Ba2CaPbTe4 (P2/m)

Ba2CaPbTe4 was built from Ba2CaSnTe4 (P2/m) by replacing Sn by Pb.

Method
The geometry is from r2SCAN (our DFT code, 500 eV cutoff) under symmetry constraints. Single-point runs followed with the hybrid HSE06 (our DFT code). Values from PBEsol (our DFT code) follow a separate relaxation.

Computing times, on virtual CPUs of a shared AMD EPYC server
Method | k-points | One run
r2SCAN (our DFT code) | 3×6×3 | 96 s on 1 CPU
PBEsol (our DFT code) | 3×6×3 | 41 s on 1 CPU
rSCAN (VASP) | 3×6×3 | not given
MVS (VASP) | 3×6×3 | not given
ωB97X (VASP) | 2×3×2 | not given
HSE06 (our DFT code) | 2×3×2 | 81 s on 1 CPU
One run is the wall time to compute the 8-atom cell from scratch, at fixed geometry with those k-points, plus any analysis of its bands, orbitals and charges, which differs between methods.

Spin-orbit coupling is left out of the properties listed below, though the crystal holds Pb and Te.

Structure
data_Ba2CaPbTe4
_symmetry_space_group_name_H-M 'P2/m'
_symmetry_Int_Tables_number 10
_cell_length_a 8.273
_cell_length_b 4.781
_cell_length_c 8.305
_cell_angle_alpha 90
_cell_angle_beta 109.41
_cell_angle_gamma 90
loop_
_atom_site_label
_atom_site_fract_x
_atom_site_fract_y
_atom_site_fract_z
Ca1 0.5 0.5 0
Pb1 0.5 0 0.5
Te1 0.727 0 0.2387
Te2 0.2708 0.5 0.2528
Ba1 0 0 0
Ba2 0 0.5 0.5

Properties
Band gap (eV): r2SCAN gives 2.22, HSE06 gives 2.55, PBEsol gives 1.67
Formation energy (eV/atom): r2SCAN gives −1.641, PBEsol gives −1.380
Volume per atom (Å³): r2SCAN gives 38.73, PBEsol gives 36.95
Mean static permittivity: r2SCAN gives 18.5, PBEsol gives 17.7
Bulk modulus (GPa): PBEsol gives 37

In r2SCAN the gap is direct; the valence edge is mainly Te p; the conduction edge is mainly Ba d and Ca d. ωB97X typically makes a semiconductor's gap 4.2 eV too wide. The hybrid ωB97X in the program VASP disagrees on the band gap, giving 6.59 eV.

Stability
At 0 K, r2SCAN finds no imaginary vibration at the zone centre.